Relaxed structures: ZrVCoSi2

In ZrVCoSi2, every Co atom was replaced by Ni, Ru or Ir. Each began in the structure of ZrVCoSi2, and the atoms and the lattice relaxed within its symmetry.

ZrVIrSi2 (I-4m2), held on the lattice of ZrVCoSi2, spin-polarized, relaxed in PBEsol (VASP):
{"group": "I-4m2", "cell": {"a": 3.722, "c": 10.351}, "sites": [["Ir", "2d", 0, 0.5, 0.75], ["Si", "4e", 0, 0, 0.3919], ["V", "2c", 0, 0.5, 0.25], ["Zr", "2a", 0, 0, 0]]}
